Crystal record: Ag3Cu3Sn2 (R-3m)

Ag3Cu3Sn2 was modelled from Ni3Cu3Sn2 (R-3m; itself made from Cu3Sn by substitution) by replacing Ni by Ag.

Structure relaxed by PBE in a DFT program. Relaxed separately: the machine-learned potential MACE-MPA-0.

Computing times, on virtual CPUs of a shared Intel Xeon (Granite Rapids) server
Method | k-points | One run
PBE | 10×10×10 | 2.7 min on 2 CPUs
r2SCAN | 10×10×10 | 3 min on 1 CPU
MACE-MPA-0 | n/a | under 1 s on 1 CPU
One run is the wall time to compute the 8-atom cell from scratch, at fixed geometry with those k-points, plus any analysis of its bands, orbitals and charges, which differs between methods.

A machine-learned potential finds that this structure, once disturbed, distorts and gains at least 27 meV per atom. The density of states is a broadened average over interpolated bands, and can be 20% or more from the value at the Fermi level itself.

The crystal is trigonal (R-3m). Its primitive cell in POSCAR format:
Ag3Cu3Sn2
1.0
2.2981 3.9805 0
-2.2981 3.9805 0
0 -2.6536 7.5161
Ag Cu Sn
3 3 2
Direct
0 0 0
0.8694 0.8694 0.6082
0.1306 0.1306 0.3918
0.3848 0.3848 0.1543
0.6152 0.6152 0.8457
0.5 0.5 0.5
0.2592 0.2592 0.7777
0.7408 0.7408 0.2223

At 0 K, MACE-MPA-0 finds almost no stiffness against one strain. In PBE it is unstable against its elements.

Property | Method and value
Formation energy (eV/atom) | PBE gives 0.079, MACE-MPA-0 gives 0.068
Volume per atom (Å³) | PBE gives 17.19, MACE-MPA-0 gives 17.06
Density of states at E_F (states/eV per atom) | PBE gives 0.25

It has no band gap in PBE.